Relaxed structures: CrMnTe2

In CrMnTe2, every Mn atom was replaced by Ni or Cd. Each began in the structure of CrMnTe2, and the atoms and the lattice relaxed within its symmetry.

CrCdTe2 (R3m), held on the lattice of CrMnTe2, spin-polarized, relaxed in PBE (VASP):
{"group": "R3m", "cell": {"a": 4.431, "c": 22.141}, "sites": [["Cd", "3a", 0, 0, 0.0026], ["Cr", "3a", 0, 0, 0.4987], ["Te", "3a", 0, 0, 0.1296], ["Te", "3a", 0, 0, 0.6191]]}
